Relaxed structures: Tl3CdBi

In Tl3CdBi, a fraction x of the Bi atoms was replaced by Sb. Every composition used one cell of 10 atoms with 2 of these sites, and the atoms and the lattice relaxed.

Tl3CdBi (P21/m), relaxed in PBEsol (our DFT code) (doubtful: the k-mesh, or the interpolation on it, may be too coarse):
{"group": "P2_1/m", "cell": {"a": 5.244, "b": 5.053, "c": 10.855, "beta": 103.57}, "sites": [["Bi", "2e", 0.4485, 0.25, 0.8993], ["Cd", "2e", 0.2459, 0.25, 0.4964], ["Tl", "2e", 0.052, 0.25, 0.1063], ["Tl", "2e", 0.156, 0.75, 0.3132], ["Tl", "2e", 0.3398, 0.75, 0.6784]]}

Tl3CdBi (P21/m), relaxed in r2SCAN (GPAW) (doubtful: the k-mesh, or the interpolation on it, may be too coarse):
{"group": "P2_1/m", "cell": {"a": 5.374, "b": 5.093, "c": 10.992, "beta": 103.38}, "sites": [["Bi", "2e", 0.447, 0.25, 0.9009], ["Cd", "2e", 0.2379, 0.25, 0.4939], ["Tl", "2e", 0.0489, 0.25, 0.1063], ["Tl", "2e", 0.1557, 0.75, 0.3115], ["Tl", "2e", 0.3439, 0.75, 0.6749]]}

Tl3CdBi (P21/m), relaxed in HSE06 (our DFT code) (doubtful: the k-mesh, or the interpolation on it, may be too coarse):
{"group": "P2_1/m", "cell": {"a": 5.354, "b": 5.127, "c": 11.095, "beta": 103.38}, "sites": [["Bi", "2e", 0.4484, 0.25, 0.904], ["Cd", "2e", 0.2426, 0.25, 0.496], ["Tl", "2e", 0.05, 0.25, 0.1051], ["Tl", "2e", 0.1547, 0.75, 0.3094], ["Tl", "2e", 0.3429, 0.75, 0.6803]]}

Tl3CdBi (P21/m), relaxed in HISS (our DFT code) (doubtful: the k-mesh, or the interpolation on it, may be too coarse):
{"group": "P2_1/m", "cell": {"a": 5.338, "b": 5.105, "c": 11.013, "beta": 103.5}, "sites": [["Bi", "2e", 0.4485, 0.25, 0.9035], ["Cd", "2e", 0.2424, 0.25, 0.4956], ["Tl", "2e", 0.0505, 0.25, 0.1057], ["Tl", "2e", 0.1552, 0.75, 0.3101], ["Tl", "2e", 0.3426, 0.75, 0.6797]]}

Tl6Cd2BiSb (Pm), relaxed in r2SCAN (GPAW):
{"group": "Pm", "cell": {"a": 5.131, "b": 4.941, "c": 11.709, "beta": 102.28}, "sites": [["Bi", "1a", 0.4498, 0, 0.9096], ["Cd", "1a", 0.2447, 0, 0.4997], ["Cd", "1b", 0.755, 0.5, 0.5003], ["Sb", "1b", 0.5516, 0.5, 0.0889], ["Tl", "1a", 0.0554, 0, 0.1116], ["Tl", "1a", 0.6583, 0, 0.3151], ["Tl", "1a", 0.8348, 0, 0.6814], ["Tl", "1b", 0.1652, 0.5, 0.3195], ["Tl", "1b", 0.3394, 0.5, 0.6819], ["Tl", "1b", 0.9458, 0.5, 0.8918]]}

Tl6Cd2BiSb (Pm), relaxed in HSE06 (our DFT code):
{"group": "Pm", "cell": {"a": 5.092, "b": 4.973, "c": 11.868, "beta": 102.27}, "sites": [["Bi", "1a", 0.4546, 0, 0.9115], ["Cd", "1a", 0.247, 0, 0.5], ["Cd", "1b", 0.7523, 0.5, 0.5], ["Sb", "1b", 0.5469, 0.5, 0.088], ["Tl", "1a", 0.0541, 0, 0.1089], ["Tl", "1a", 0.6559, 0, 0.3104], ["Tl", "1a", 0.8395, 0, 0.6861], ["Tl", "1b", 0.1597, 0.5, 0.3141], ["Tl", "1b", 0.3419, 0.5, 0.687], ["Tl", "1b", 0.9482, 0.5, 0.894]]}

Tl3CdSb (P21/m), relaxed in r2SCAN (GPAW) (doubtful: the k-mesh, or the interpolation on it, may be too coarse):
{"group": "P2_1/m", "cell": {"a": 5.418, "b": 5.111, "c": 10.612, "beta": 103.83}, "sites": [["Cd", "2e", 0.2372, 0.25, 0.4942], ["Sb", "2e", 0.4516, 0.25, 0.9103], ["Tl", "2e", 0.0466, 0.25, 0.1027], ["Tl", "2e", 0.1549, 0.75, 0.3081], ["Tl", "2e", 0.3495, 0.75, 0.6831]]}

Tl3CdSb (P21/m), relaxed in HSE06 (our DFT code) (doubtful: the k-mesh, or the interpolation on it, may be too coarse):
{"group": "P2_1/m", "cell": {"a": 5.417, "b": 5.15, "c": 10.67, "beta": 103.89}, "sites": [["Cd", "2e", 0.2405, 0.25, 0.4957], ["Sb", "2e", 0.4528, 0.25, 0.9126], ["Tl", "2e", 0.0462, 0.25, 0.1013], ["Tl", "2e", 0.1532, 0.75, 0.3051], ["Tl", "2e", 0.3495, 0.75, 0.6881]]}

Tl3CdSb (P21/m), relaxed in HISS (our DFT code) (doubtful: the k-mesh, or the interpolation on it, may be too coarse):
{"group": "P2_1/m", "cell": {"a": 5.396, "b": 5.129, "c": 10.594, "beta": 103.93}, "sites": [["Cd", "2e", 0.2386, 0.25, 0.4951], ["Sb", "2e", 0.4528, 0.25, 0.9128], ["Tl", "2e", 0.0462, 0.25, 0.1019], ["Tl", "2e", 0.154, 0.75, 0.3054], ["Tl", "2e", 0.3503, 0.75, 0.687]]}
